Relaxed structures: ZrSnS4

One point defect at a time was put into a sheet of ZrSnS4: S-on-Sn antisite; Zr vacancy; Sn-on-Zr antisite. The perfect cell has 36 atoms. Its lattice was held, and the atoms relaxed.

A sheet of ZrSnS4, relaxed in HSE06:
36
Lattice="10.9849 0 0 0 12.7694 0 0 0 16.1429" pbc="T T F"
S 0.915 2.671 6.53
S 4.577 2.671 6.53
S 8.239 2.671 6.53
S 2.746 5.839 6.625
S 6.408 5.839 6.625
S 10.07 5.839 6.625
S 0.915 9.063 6.679
S 4.577 9.063 6.679
S 8.239 9.063 6.679
S 2.746 12.137 6.683
S 6.408 12.137 6.683
S 10.07 12.137 6.683
Zr 2.746 1.569 7.903
Zr 6.408 1.569 7.903
Zr 10.07 1.569 7.903
Sn 0.915 4.797 8.082
Sn 4.577 4.797 8.082
Sn 8.239 4.797 8.082
Sn 2.746 7.973 8.061
Sn 6.408 7.973 8.061
Sn 10.07 7.973 8.061
Zr 0.915 11.201 8.24
Zr 4.577 11.201 8.24
Zr 8.239 11.201 8.24
S 0.915 0.632 9.459
S 4.577 0.632 9.459
S 8.239 0.632 9.459
S 2.746 3.707 9.464
S 6.408 3.707 9.464
S 10.07 3.707 9.464
S 0.915 6.93 9.518
S 4.577 6.93 9.518
S 8.239 6.93 9.518
S 2.746 10.098 9.613
S 6.408 10.098 9.613
S 10.07 10.098 9.613

A sheet of ZrSnS4, relaxed in r2SCAN:
36
Lattice="11.0265 0 0 0 12.8163 0 0 0 16.1429" pbc="T T F"
S 0.919 2.681 6.53
S 4.594 2.681 6.53
S 8.27 2.681 6.53
S 2.757 5.862 6.613
S 6.432 5.862 6.613
S 10.108 5.862 6.613
S 0.919 9.095 6.671
S 4.594 9.095 6.671
S 8.27 9.095 6.671
S 2.757 12.186 6.679
S 6.432 12.186 6.679
S 10.108 12.186 6.679
Zr 2.757 1.575 7.905
Zr 6.432 1.575 7.905
Zr 10.108 1.575 7.905
Sn 0.919 4.815 8.082
Sn 4.594 4.815 8.082
Sn 8.27 4.815 8.082
Sn 2.757 8.001 8.061
Sn 6.432 8.001 8.061
Sn 10.108 8.001 8.061
Zr 0.919 11.242 8.238
Zr 4.594 11.242 8.238
Zr 8.27 11.242 8.238
S 0.919 0.63 9.464
S 4.594 0.63 9.464
S 8.27 0.63 9.464
S 2.757 3.721 9.472
S 6.432 3.721 9.472
S 10.108 3.721 9.472
S 0.919 6.954 9.529
S 4.594 6.954 9.529
S 8.27 6.954 9.529
S 2.757 10.135 9.612
S 6.432 10.135 9.612
S 10.108 10.135 9.612

A sheet of ZrSnS4, relaxed in r2SCAN+D3(BJ)-ATM:
36
Lattice="10.9913 0 0 0 12.7664 0 0 0 16.1429" pbc="T T F"
S 0.916 2.672 6.525
S 4.58 2.672 6.525
S 8.243 2.672 6.525
S 2.748 5.84 6.611
S 6.412 5.84 6.611
S 10.075 5.84 6.611
S 0.916 9.06 6.668
S 4.58 9.06 6.668
S 8.243 9.06 6.668
S 2.748 12.137 6.676
S 6.412 12.137 6.676
S 10.075 12.137 6.676
Zr 2.748 1.57 7.905
Zr 6.412 1.57 7.905
Zr 10.075 1.57 7.905
Sn 0.916 4.796 8.081
Sn 4.58 4.796 8.081
Sn 8.243 4.796 8.081
Sn 2.748 7.971 8.062
Sn 6.412 7.971 8.062
Sn 10.075 7.971 8.062
Zr 0.916 11.196 8.238
Zr 4.58 11.196 8.238
Zr 8.243 11.196 8.238
S 0.916 0.63 9.467
S 4.58 0.63 9.467
S 8.243 0.63 9.467
S 2.748 3.706 9.475
S 6.412 3.706 9.475
S 10.075 3.706 9.475
S 0.916 6.926 9.532
S 4.58 6.926 9.532
S 8.243 6.926 9.532
S 2.748 10.094 9.618
S 6.412 10.094 9.618
S 10.075 10.094 9.618

A neutral S-on-Sn antisite in a sheet of ZrSnS4, 36-atom cell, relaxed in HSE06:
36
Lattice="10.9849 0 0 0 12.7694 0 0 0 16.1429" pbc="T T F"
S 8.239 2.712 6.475
S 0.922 2.813 6.527
S 4.57 2.813 6.527
S 2.746 6.135 6.622
S 6.353 12.092 6.587
S 10.125 12.092 6.587
S 2.746 12.17 6.622
S 6.411 5.845 6.731
S 10.066 5.845 6.731
S 1.113 8.961 6.659
S 4.379 8.961 6.659
S 8.239 8.897 6.776
S 2.746 7.989 7.586
Zr 2.746 1.6 7.797
Zr 6.397 1.556 7.774
Zr 10.08 1.556 7.774
Zr 8.239 11.19 8.055
Sn 8.239 4.762 8.172
Sn 0.84 4.866 8.277
Sn 4.652 4.866 8.277
Sn 6.412 7.887 8.303
Sn 10.066 7.887 8.303
Zr 0.985 11.212 8.261
Zr 4.508 11.212 8.261
S 8.239 0.579 9.317
S 0.92 0.683 9.373
S 4.572 0.683 9.373
S 2.746 3.732 9.449
S 6.447 3.572 9.491
S 10.03 3.572 9.491
S 6.41 10.125 9.552
S 10.068 10.125 9.552
S 2.746 10.246 9.615
S 8.239 6.847 9.697
S 0.847 6.884 9.659
S 4.645 6.884 9.659

A neutral S-on-Sn antisite in a sheet of ZrSnS4, 36-atom cell, relaxed in PBEsol:
36
Lattice="10.9061 0 0 0 12.6755 0 0 0 16.1429" pbc="T T F"
S 0.924 2.73 6.501
S 4.529 2.73 6.501
S 8.18 2.672 6.476
S 2.727 12.038 6.633
S 6.336 11.998 6.628
S 10.023 11.998 6.628
S 6.355 5.804 6.656
S 10.004 5.804 6.656
S 2.727 6.044 6.736
S 1.056 8.932 6.744
S 4.398 8.932 6.744
S 8.18 8.973 6.688
Zr 2.727 1.526 7.831
Zr 6.352 1.535 7.795
Zr 10.007 1.535 7.795
S 2.727 7.853 8.043
Sn 8.18 4.757 8.132
Sn 6.329 7.922 8.124
Sn 10.03 7.922 8.124
Sn 0.887 4.779 8.167
Sn 4.566 4.779 8.167
Zr 0.94 11.095 8.247
Zr 4.513 11.095 8.247
Zr 8.18 11.132 8.188
S 8.18 0.649 9.375
S 0.913 0.657 9.402
S 4.54 0.657 9.402
S 2.727 3.648 9.472
S 6.375 3.594 9.484
S 9.984 3.594 9.484
S 0.977 6.9 9.558
S 4.477 6.9 9.558
S 8.18 6.876 9.594
S 2.727 9.97 9.551
S 6.37 10.064 9.621
S 9.99 10.064 9.621

A neutral S-on-Sn antisite in a sheet of ZrSnS4, 36-atom cell, relaxed in r2SCAN:
36
Lattice="11.0265 0 0 0 12.8163 0 0 0 16.1429" pbc="T T F"
S 8.27 2.713 6.48
S 0.93 2.808 6.53
S 4.583 2.808 6.53
S 2.757 6.141 6.645
S 6.376 12.144 6.597
S 10.164 12.144 6.597
S 2.757 12.216 6.639
S 6.433 5.864 6.691
S 10.107 5.864 6.691
S 1.106 8.998 6.683
S 4.407 8.998 6.683
S 8.27 8.962 6.731
S 2.757 7.983 7.688
Zr 2.757 1.598 7.826
Zr 6.425 1.561 7.792
Zr 10.115 1.561 7.792
Zr 8.27 11.228 8.067
Sn 8.27 4.793 8.15
Sn 0.852 4.871 8.247
Sn 4.662 4.871 8.247
Sn 6.423 7.933 8.241
Sn 10.117 7.933 8.241
Zr 0.981 11.246 8.276
Zr 4.532 11.246 8.276
S 8.27 0.583 9.335
S 0.919 0.678 9.397
S 4.594 0.678 9.397
S 6.471 3.609 9.492
S 10.069 3.609 9.492
S 2.757 3.751 9.466
S 0.866 6.918 9.627
S 4.647 6.918 9.627
S 6.44 10.154 9.559
S 10.1 10.154 9.559
S 2.757 10.258 9.627
S 8.27 6.897 9.655

A neutral S-on-Sn antisite in a sheet of ZrSnS4, 36-atom cell, relaxed in r2SCAN+D3(BJ)-ATM:
36
Lattice="10.9913 0 0 0 12.7664 0 0 0 16.1429" pbc="T T F"
S 8.243 2.702 6.476
S 0.93 2.796 6.528
S 4.566 2.796 6.528
S 6.355 12.096 6.598
S 10.132 12.096 6.598
S 2.748 12.166 6.642
S 6.41 5.842 6.681
S 10.077 5.842 6.681
S 2.748 6.108 6.66
S 8.243 8.938 6.715
S 1.097 8.964 6.692
S 4.398 8.964 6.692
S 2.748 7.941 7.736
Zr 2.748 1.59 7.839
Zr 6.405 1.556 7.797
Zr 10.082 1.556 7.797
Sn 8.243 4.779 8.143
Zr 8.243 11.182 8.074
Sn 0.855 4.846 8.235
Sn 4.641 4.846 8.235
Sn 6.397 7.912 8.22
Sn 10.09 7.912 8.22
Zr 0.975 11.197 8.275
Zr 4.521 11.197 8.275
S 8.243 0.587 9.342
S 0.914 0.673 9.406
S 4.581 0.673 9.406
S 6.45 3.603 9.493
S 10.037 3.603 9.493
S 2.748 3.733 9.475
S 0.879 6.9 9.612
S 4.617 6.9 9.612
S 8.243 6.879 9.641
S 6.423 10.114 9.568
S 10.064 10.114 9.568
S 2.748 10.193 9.622

A neutral Zr vacancy in a sheet of ZrSnS4, 36-atom cell, relaxed in HSE06:
35
Lattice="10.9849 0 0 0 12.7694 0 0 0 16.1429" pbc="T T F"
S 6.408 12.24 6.423
S 0.915 2.675 6.472
S 4.571 2.689 6.544
S 8.245 2.689 6.544
S 2.823 12.231 6.472
S 9.993 12.231 6.472
S 4.493 8.883 6.642
S 8.323 8.883 6.642
S 6.408 5.828 6.703
S 2.725 5.895 6.673
S 10.091 5.895 6.673
Zr 4.553 11.263 7.804
Zr 8.263 11.263 7.804
Zr 2.671 1.453 7.923
Zr 10.144 1.453 7.923
Zr 6.408 1.599 7.917
Sn 0.915 4.669 8.036
Sn 4.596 4.682 8.087
Sn 8.219 4.682 8.087
Sn 6.408 7.983 8.102
S 0.915 10.472 8.15
Sn 2.95 7.78 8.302
Sn 9.866 7.78 8.302
S 4.587 0.443 9.358
S 8.228 0.443 9.358
S 2.554 10.031 9.364
S 10.262 10.031 9.364
S 6.408 10.124 9.363
S 0.915 0.822 9.473
S 6.408 3.606 9.535
S 2.775 3.686 9.458
S 10.041 3.686 9.458
S 0.915 6.914 9.491
S 4.696 6.811 9.669
S 8.12 6.811 9.669

A neutral Zr vacancy in a sheet of ZrSnS4, 36-atom cell, relaxed in PBEsol:
35
Lattice="10.9061 0 0 0 12.6755 0 0 0 16.1429" pbc="T T F"
S 0.909 2.641 6.428
S 6.362 12.137 6.422
S 4.534 2.654 6.514
S 8.19 2.654 6.514
S 2.737 12.066 6.51
S 9.986 12.066 6.51
S 4.465 8.833 6.623
S 8.258 8.833 6.623
S 6.362 5.774 6.673
S 2.699 5.86 6.657
S 10.025 5.86 6.657
Zr 4.532 11.174 7.838
Zr 8.192 11.174 7.838
Zr 2.657 1.44 7.871
Zr 10.067 1.44 7.871
Zr 6.362 1.58 7.898
Sn 0.909 4.628 8.041
Sn 4.561 4.652 8.093
Sn 8.163 4.652 8.093
Sn 6.362 7.923 8.098
S 0.909 10.493 8.155
Sn 2.919 7.749 8.307
Sn 9.804 7.749 8.307
S 4.547 0.458 9.355
S 8.177 0.458 9.355
S 2.56 10.002 9.387
S 10.164 10.002 9.387
S 6.362 10.067 9.394
S 0.909 0.857 9.46
S 6.362 3.545 9.545
S 2.755 3.608 9.463
S 9.969 3.608 9.463
S 0.909 6.863 9.532
S 4.665 6.761 9.69
S 8.059 6.761 9.69

A neutral Zr vacancy in a sheet of ZrSnS4, 36-atom cell, relaxed in r2SCAN:
35
Lattice="11.0265 0 0 0 12.8163 0 0 0 16.1429" pbc="T T F"
S 6.432 12.285 6.42
S 0.919 2.687 6.472
S 4.589 2.699 6.545
S 8.275 2.699 6.545
S 2.826 12.275 6.467
S 10.038 12.275 6.467
S 4.512 8.92 6.629
S 8.352 8.92 6.629
S 6.432 5.848 6.693
S 2.734 5.915 6.661
S 10.13 5.915 6.661
Zr 4.571 11.301 7.801
Zr 8.293 11.301 7.801
Zr 2.682 1.459 7.92
Zr 10.182 1.459 7.92
Zr 6.432 1.605 7.923
Sn 0.919 4.691 8.041
Sn 4.613 4.702 8.093
Sn 8.252 4.702 8.093
Sn 6.432 8.009 8.102
S 0.919 10.511 8.155
Sn 2.958 7.813 8.295
Sn 9.906 7.813 8.295
S 4.602 0.441 9.36
S 8.262 0.441 9.36
S 2.573 10.071 9.37
S 10.292 10.071 9.37
S 6.432 10.16 9.367
S 0.919 0.807 9.472
S 6.432 3.618 9.545
S 2.783 3.697 9.469
S 10.081 3.697 9.469
S 0.919 6.944 9.5
S 4.708 6.839 9.676
S 8.156 6.839 9.676

A neutral Zr vacancy in a sheet of ZrSnS4, 36-atom cell, relaxed in r2SCAN+D3(BJ)-ATM:
35
Lattice="10.9913 0 0 0 12.7664 0 0 0 16.1429" pbc="T T F"
S 6.412 12.237 6.414
S 0.916 2.676 6.472
S 4.572 2.691 6.541
S 8.251 2.691 6.541
S 2.81 12.223 6.465
S 10.013 12.223 6.465
S 4.495 8.884 6.624
S 8.328 8.884 6.624
S 6.412 5.825 6.69
S 2.722 5.894 6.663
S 10.101 5.894 6.663
Zr 4.556 11.253 7.798
Zr 8.267 11.253 7.798
Zr 2.674 1.451 7.921
Zr 10.15 1.451 7.921
Zr 6.412 1.599 7.92
Sn 0.916 4.672 8.047
Sn 4.597 4.686 8.094
Sn 8.226 4.686 8.094
Sn 6.412 7.977 8.1
S 0.916 10.469 8.148
Sn 2.944 7.788 8.296
Sn 9.879 7.788 8.296
S 4.588 0.439 9.361
S 8.235 0.439 9.361
S 2.567 10.041 9.373
S 10.256 10.041 9.373
S 6.412 10.121 9.369
S 0.916 0.79 9.473
S 6.412 3.604 9.546
S 2.775 3.68 9.474
S 10.048 3.68 9.474
S 0.916 6.917 9.51
S 4.692 6.814 9.677
S 8.131 6.814 9.677

A neutral Sn-on-Zr antisite in a sheet of ZrSnS4, 36-atom cell, relaxed in HSE06:
36
Lattice="10.9849 0 0 0 12.7694 0 0 0 16.1429" pbc="T T F"
S 0.915 2.698 6.536
S 4.579 2.691 6.535
S 8.237 2.691 6.535
S 2.749 12.146 6.621
S 10.066 12.146 6.621
S 6.408 12.167 6.628
S 6.408 5.829 6.651
S 2.741 5.865 6.673
S 10.075 5.865 6.673
S 4.573 9.03 6.672
S 8.243 9.03 6.672
S 0.915 9.056 6.714
Zr 2.744 1.564 7.883
Zr 6.408 1.589 7.911
Zr 10.072 1.564 7.883
Sn 0.915 4.803 8.122
Sn 4.572 4.8 8.109
Sn 8.244 4.8 8.109
Sn 2.755 7.986 8.139
Sn 6.408 7.972 8.06
Sn 10.061 7.986 8.139
Sn 0.915 11.16 8.179
Zr 4.594 11.204 8.156
Zr 8.222 11.204 8.156
S 0.915 0.588 9.445
S 4.574 0.607 9.429
S 8.242 0.607 9.429
S 2.746 3.685 9.48
S 6.408 3.697 9.485
S 10.07 3.685 9.48
S 0.915 6.916 9.575
S 4.598 6.933 9.554
S 8.218 6.933 9.554
S 2.746 10.113 9.598
S 6.408 10.122 9.571
S 10.07 10.113 9.598

A neutral Sn-on-Zr antisite in a sheet of ZrSnS4, 36-atom cell, relaxed in PBEsol:
36
Lattice="10.9061 0 0 0 12.6755 0 0 0 16.1429" pbc="T T F"
S 0.909 2.684 6.464
S 4.55 2.681 6.473
S 8.174 2.681 6.473
S 6.362 5.787 6.635
S 2.747 12.007 6.616
S 6.362 12.029 6.633
S 9.977 12.007 6.616
S 2.725 5.834 6.66
S 9.999 5.834 6.66
S 0.909 9.008 6.734
S 4.536 8.995 6.687
S 8.188 8.995 6.687
Zr 2.726 1.536 7.783
Zr 9.997 1.536 7.783
Zr 6.362 1.563 7.83
Sn 0.909 4.763 8.124
Sn 4.539 4.758 8.12
Sn 8.185 4.758 8.12
Sn 6.362 7.917 8.068
Sn 2.74 7.933 8.17
Sn 9.984 7.933 8.17
Sn 0.909 11.091 8.241
Zr 4.566 11.141 8.215
Zr 8.158 11.141 8.215
S 0.909 0.649 9.417
S 4.536 0.659 9.396
S 8.188 0.659 9.396
S 2.72 3.599 9.464
S 6.362 3.613 9.479
S 10.003 3.599 9.464
S 0.909 6.856 9.622
S 4.573 6.874 9.6
S 8.151 6.874 9.6
S 6.362 10.059 9.625
S 2.745 10.052 9.666
S 9.979 10.052 9.666

A neutral Sn-on-Zr antisite in a sheet of ZrSnS4, 36-atom cell, relaxed in r2SCAN:
36
Lattice="11.0265 0 0 0 12.8163 0 0 0 16.1429" pbc="T T F"
S 0.919 2.707 6.536
S 4.596 2.7 6.536
S 8.269 2.7 6.536
S 6.432 5.853 6.638
S 2.76 12.194 6.618
S 6.432 12.215 6.627
S 10.104 12.194 6.618
S 2.752 5.888 6.659
S 10.113 5.888 6.659
S 0.919 9.086 6.697
S 4.591 9.065 6.664
S 8.273 9.065 6.664
Zr 2.753 1.57 7.888
Zr 6.432 1.594 7.915
Zr 10.111 1.57 7.888
Sn 0.919 4.822 8.12
Sn 4.589 4.818 8.107
Sn 8.275 4.818 8.107
Sn 2.765 8.014 8.135
Sn 6.432 8 8.06
Sn 10.099 8.014 8.135
Sn 0.919 11.199 8.173
Zr 4.611 11.245 8.158
Zr 8.253 11.245 8.158
S 4.592 0.606 9.435
S 8.273 0.606 9.435
S 0.919 0.588 9.451
S 2.756 3.701 9.488
S 6.432 3.712 9.492
S 10.109 3.701 9.488
S 0.919 6.942 9.583
S 4.614 6.957 9.564
S 8.251 6.957 9.564
S 2.757 10.15 9.602
S 6.432 10.157 9.574
S 10.108 10.15 9.602

A neutral Sn-on-Zr antisite in a sheet of ZrSnS4, 36-atom cell, relaxed in r2SCAN+D3(BJ)-ATM:
36
Lattice="10.9913 0 0 0 12.7664 0 0 0 16.1429" pbc="T T F"
S 0.916 2.699 6.531
S 4.581 2.692 6.531
S 8.242 2.692 6.531
S 6.412 5.831 6.637
S 2.751 12.145 6.614
S 10.072 12.145 6.614
S 6.412 12.165 6.623
S 2.743 5.865 6.657
S 10.08 5.865 6.657
S 4.575 9.029 6.661
S 8.248 9.029 6.661
S 0.916 9.051 6.697
Zr 2.745 1.565 7.887
Zr 6.412 1.589 7.915
Zr 10.079 1.565 7.887
Sn 0.916 4.802 8.12
Sn 4.574 4.799 8.107
Sn 8.249 4.799 8.107
Sn 2.756 7.983 8.137
Sn 6.412 7.97 8.061
Sn 10.067 7.983 8.137
Sn 0.916 11.157 8.174
Zr 4.595 11.199 8.156
Zr 8.228 11.199 8.156
S 4.577 0.605 9.437
S 8.247 0.605 9.437
S 0.916 0.588 9.454
S 2.747 3.686 9.491
S 6.412 3.697 9.495
S 10.076 3.686 9.491
S 0.916 6.914 9.586
S 4.599 6.93 9.566
S 8.224 6.93 9.566
S 2.747 10.111 9.606
S 6.412 10.116 9.578
S 10.076 10.111 9.606
